Relaxed structures: Ga4PAsSb2

One point defect at a time was put into Ga4PAsSb2: Ga vacancy (next to 1 As, 1 P and 2 Sb); P interstitial; Ga interstitial. The perfect cell has 32 atoms. Its lattice was held, and the atoms relaxed.

Ga4PAsSb2 (Amm2), relaxed in r2SCAN+D4:
{"group": "Amm2", "cell": {"a": 4.116, "b": 8.229, "c": 11.658}, "sites": [["As", "2a", 0, 0, 0.1256], ["Ga", "2b", 0.5, 0, 0.0091], ["Ga", "2b", 0.5, 0, 0.5127], ["Ga", "4d", 0, 0.2441, 0.7391], ["P", "2a", 0, 0, 0.6245], ["Sb", "4e", 0.5, 0.2499, 0.8749]]}

A neutral Ga vacancy (next to 1 As, 1 P and 2 Sb) in Ga4PAsSb2 (Amm2), 32-atom cell, relaxed in r2SCAN:
31
Lattice="-8.2685 0 0 4.1342 -8.2647 0 0 0 11.707" pbc="T T T"
Sb -6.207 -2.057 1.438
Sb -2.062 -2.057 1.438
Sb -2.386 -6.174 1.64
Sb 2.386 -6.174 1.64
Ga 0 -6.26 2.972
Ga -4.134 -1.982 3.087
Ga 0 -2.038 3.105
As -4.134 -4.152 4.227
P 0 -0.024 4.314
P 0 -8.238 4.401
As 0 -4.171 4.385
Ga -6.267 -0.025 5.636
Ga -2.001 -0.025 5.636
Ga -6.132 -4.125 5.668
Ga -2.136 -4.125 5.668
Sb -2.074 -6.202 7.28
Sb 2.074 -6.202 7.28
Sb -6.188 -2.072 7.33
Sb -2.08 -2.072 7.33
Ga -4.134 -6.139 8.89
Ga 0 -6.144 8.885
Ga 0 -2.158 8.928
Ga -4.134 -2.096 8.959
As -4.134 -8.261 10.222
As 0 -8.217 10.287
P 0 -4.168 10.28
P -4.134 -4.136 10.253
Ga -2.098 -8.17 11.65
Ga 2.098 -8.17 11.65
Ga -2.083 -4.209 11.597
Ga 2.083 -4.209 11.597

A neutral Ga vacancy (next to 1 As, 1 P and 2 Sb) in Ga4PAsSb2 (Amm2), 32-atom cell, relaxed in PBEsol:
31
Lattice="-8.2464 0 0 4.1232 -8.243 0 0 0 11.6763" pbc="T T T"
Sb -6.19 -2.049 1.431
Sb -2.056 -2.049 1.431
Sb -2.439 -6.154 1.695
Sb 2.439 -6.154 1.695
Ga 0 -6.249 2.958
Ga -4.123 -1.987 3.082
Ga 0 -2.024 3.099
As -4.123 -4.201 4.157
P -4.123 -8.216 4.261
P 0 -8.223 4.392
As 0 -4.161 4.372
Ga -6.101 -4.112 5.638
Ga -2.146 -4.112 5.638
Ga -6.259 -0.027 5.611
Ga -1.987 -0.027 5.611
Sb -2.067 -6.185 7.252
Sb 2.067 -6.185 7.252
Sb -6.171 -2.07 7.306
Sb -2.075 -2.07 7.306
Ga -4.123 -6.119 8.862
Ga 0 -6.125 8.862
Ga 0 -2.163 8.91
Ga -4.123 -2.083 8.943
As -4.123 -8.238 10.193
P -4.123 -4.127 10.228
As 0 -8.186 10.27
P 0 -4.166 10.268
Ga -2.099 -8.12 11.627
Ga 2.099 -8.12 11.627
Ga -2.083 -4.219 11.574
Ga 2.083 -4.219 11.574

A neutral Ga vacancy (next to 1 As, 1 P and 2 Sb) in Ga4PAsSb2 (Amm2), 32-atom cell, relaxed in r2SCAN+D4:
31
Lattice="-8.2328 0 0 4.1164 -8.2293 0 0 0 11.6578" pbc="T T T"
Sb -6.18 -2.049 1.43
Sb -2.053 -2.049 1.43
Sb -2.392 -6.148 1.647
Sb 2.392 -6.148 1.647
Ga 0 -6.234 2.954
Ga -4.116 -1.977 3.076
Ga 0 -2.026 3.092
As -4.116 -4.15 4.196
P 0 -0.007 4.283
P 0 -8.202 4.383
As 0 -4.152 4.366
Ga -6.102 -4.108 5.64
Ga -2.13 -4.108 5.64
Ga -6.242 -0.022 5.608
Ga -1.99 -0.022 5.608
Sb -2.065 -6.175 7.248
Sb 2.065 -6.175 7.248
Sb -6.162 -2.062 7.297
Sb -2.071 -2.062 7.297
Ga 0 -6.117 8.849
Ga -4.116 -6.112 8.852
Ga 0 -2.154 8.892
Ga -4.116 -2.085 8.922
As -4.116 -8.227 10.178
As 0 -8.178 10.247
P 0 -4.154 10.243
P -4.116 -4.119 10.211
Ga -2.09 -8.131 11.604
Ga 2.09 -8.131 11.604
Ga -2.076 -4.196 11.552
Ga 2.076 -4.196 11.552

A neutral P interstitial in Ga4PAsSb2 (Amm2), 32-atom cell, spin-polarized, relaxed in r2SCAN:
33
Lattice="-8.2685 0 0 4.1342 -8.2647 0 0 0 11.707" pbc="T T T"
Sb 2.124 -6.078 1.373
Sb -6.356 -2.124 1.43
Sb -2.049 -6.183 1.504
Sb -2.209 -2.045 1.56
Ga -4.132 -6.373 3.046
Ga 0.067 -5.846 2.983
Ga -4.346 -2.482 3.025
Ga -0.102 -1.988 3.094
P 0.956 -7.803 3.819
P -8.198 -0.035 4.409
As -4.221 -4.409 4.461
As -0.059 -3.98 4.485
P -4.538 -0.866 4.699
Ga 2.278 -8.116 5.742
Ga -2.154 -4.128 5.788
Ga 2.005 -4.145 5.837
Ga -6.38 -0.086 5.857
Sb -2.084 -6.212 7.337
Sb -2.159 -1.992 7.269
Sb 2.04 -6.172 7.443
Sb -6.336 -2.123 7.463
Ga -4.18 -2.077 8.905
Ga -0.065 -6.181 8.969
Ga -4.131 -6.148 8.973
Ga -0.157 -2.146 8.973
P -4.107 -4.084 10.226
P -0.087 -4.16 10.274
As -4.181 -0.014 10.282
As -0.054 -0.016 10.311
Ga -6.208 -4.089 11.424
Ga -2.108 -4.095 11.627
Ga 1.992 -8.243 11.672
Ga -6.221 -0.001 11.658

A neutral P interstitial in Ga4PAsSb2 (Amm2), 32-atom cell, spin-polarized, relaxed in PBEsol:
33
Lattice="-8.2464 0 0 4.1232 -8.243 0 0 0 11.6763" pbc="T T T"
Sb 2.107 -6.042 1.36
Sb -6.357 -2.116 1.428
Sb -2.045 -6.15 1.488
Sb -2.244 -2.01 1.588
Ga -4.129 -6.381 3.015
Ga 0.061 -5.879 2.99
Ga -4.379 -2.46 3.061
Ga -0.119 -2.003 3.09
P 1.011 -7.849 3.737
As -4.223 -4.427 4.441
P -8.128 -0.047 4.383
As -0.071 -3.999 4.478
P -4.381 -0.933 4.832
Ga 2.304 -8.038 5.696
Ga -2.17 -4.108 5.771
Ga 1.997 -4.127 5.819
Ga -6.293 -0.072 5.812
Sb -2.174 -1.95 7.212
Sb -2.091 -6.19 7.317
Sb 2.018 -6.139 7.441
Sb -6.34 -2.101 7.432
Ga -4.181 -2.075 8.868
Ga -0.187 -2.147 8.94
Ga -0.088 -6.162 8.962
Ga -4.127 -6.138 8.958
P -4.087 -4.071 10.191
P -0.094 -4.142 10.253
As -4.176 -0.023 10.254
As -0.058 -0.026 10.281
Ga -6.186 -4.059 11.375
Ga -2.088 -8.238 11.628
Ga 1.986 -8.212 11.641
Ga -2.107 -4.045 11.606

A neutral P interstitial in Ga4PAsSb2 (Amm2), 32-atom cell, spin-polarized, relaxed in r2SCAN+D4:
33
Lattice="-8.2328 0 0 4.1164 -8.2293 0 0 0 11.6578" pbc="T T T"
Sb 2.114 -6.046 1.364
Sb -6.331 -2.114 1.425
Sb -2.041 -6.154 1.496
Sb -2.204 -2.033 1.556
Ga -4.116 -6.352 3.03
Ga 0.063 -5.82 2.97
Ga -4.33 -2.475 3.017
Ga -0.104 -1.982 3.082
P 0.958 -7.773 3.789
As -4.206 -4.399 4.443
P -8.154 -0.038 4.389
As -0.061 -3.965 4.469
P -4.501 -0.869 4.695
Ga 2.27 -8.079 5.712
Ga -2.149 -4.11 5.763
Ga 1.995 -4.127 5.813
Ga -6.343 -0.083 5.833
Sb -2.153 -1.98 7.234
Sb -2.074 -6.184 7.307
Sb 2.029 -6.147 7.412
Sb -6.313 -2.113 7.434
Ga -0.065 -6.155 8.935
Ga -4.113 -6.124 8.936
Ga -4.163 -2.067 8.866
Ga -0.163 -2.137 8.937
P -4.086 -4.066 10.179
P -0.086 -4.142 10.233
As -4.163 -0.015 10.24
As -0.055 -0.016 10.268
Ga -6.178 -4.065 11.37
Ga 1.982 -8.206 11.624
Ga -2.1 -4.073 11.579
Ga -6.195 -0.001 11.608

A neutral Ga interstitial in Ga4PAsSb2 (Amm2), 32-atom cell, relaxed in r2SCAN:
{"group": "Cmm2", "cell": {"a": 8.268, "b": 16.529, "c": 11.707}, "sites": [["As", "2a", 0, 0, 0.8776], ["As", "2b", 0, 0.5, 0.871], ["As", "4e", 0, 0.2499, 0.3729], ["Ga", "2b", 0, 0.5, 0.6276], ["Ga", "4c", 0.25, 0.25, 0.4876], ["Ga", "4c", 0.25, 0.25, 0.991], ["Ga", "4d", 0.2332, 0, 0.4772], ["Ga", "4d", 0.2484, 0.5, 0.9908], ["Ga", "4e", 0, 0.1243, 0.2544], ["Ga", "4e", 0, 0.1257, 0.7654], ["Ga", "4e", 0, 0.3613, 0.7675], ["Ga", "4e", 0, 0.3792, 0.2644], ["P", "2a", 0, 0, 0.3605], ["P", "2b", 0, 0.5, 0.3807], ["P", "4e", 0, 0.2433, 0.8836], ["Sb", "8f", 0.2455, 0.3755, 0.1253], ["Sb", "8f", 0.246, 0.1258, 0.6246]]}

A neutral Ga interstitial in Ga4PAsSb2 (Amm2), 32-atom cell, relaxed in PBEsol:
{"group": "Cmm2", "cell": {"a": 8.246, "b": 16.486, "c": 11.676}, "sites": [["As", "2a", 0, 0, 0.8778], ["As", "2b", 0, 0.5, 0.8696], ["As", "4e", 0, 0.2497, 0.3723], ["Ga", "2b", 0, 0.5, 0.6273], ["Ga", "4c", 0.25, 0.25, 0.4873], ["Ga", "4c", 0.25, 0.25, 0.9912], ["Ga", "4d", 0.2318, 0, 0.4774], ["Ga", "4d", 0.2475, 0.5, 0.9902], ["Ga", "4e", 0, 0.1246, 0.2532], ["Ga", "4e", 0, 0.1256, 0.7653], ["Ga", "4e", 0, 0.3608, 0.7685], ["Ga", "4e", 0, 0.3797, 0.2656], ["P", "2a", 0, 0, 0.3586], ["P", "2b", 0, 0.5, 0.3826], ["P", "4e", 0, 0.2425, 0.8843], ["Sb", "8f", 0.2442, 0.3757, 0.1252], ["Sb", "8f", 0.2466, 0.1258, 0.6248]]}

A neutral Ga interstitial in Ga4PAsSb2 (Amm2), 32-atom cell, relaxed in r2SCAN+D4:
{"group": "Cmm2", "cell": {"a": 8.233, "b": 16.459, "c": 11.658}, "sites": [["As", "2a", 0, 0, 0.8779], ["As", "2b", 0, 0.5, 0.8706], ["As", "4e", 0, 0.2498, 0.373], ["Ga", "2b", 0, 0.5, 0.6269], ["Ga", "4c", 0.25, 0.25, 0.4877], ["Ga", "4c", 0.25, 0.25, 0.991], ["Ga", "4d", 0.2325, 0, 0.4767], ["Ga", "4d", 0.2481, 0.5, 0.9907], ["Ga", "4e", 0, 0.1245, 0.2542], ["Ga", "4e", 0, 0.1256, 0.7655], ["Ga", "4e", 0, 0.3613, 0.7675], ["Ga", "4e", 0, 0.3793, 0.265], ["P", "2a", 0, 0, 0.3599], ["P", "2b", 0, 0.5, 0.3813], ["P", "4e", 0, 0.2431, 0.8838], ["Sb", "8f", 0.2451, 0.3755, 0.1254], ["Sb", "8f", 0.2458, 0.1257, 0.6246]]}
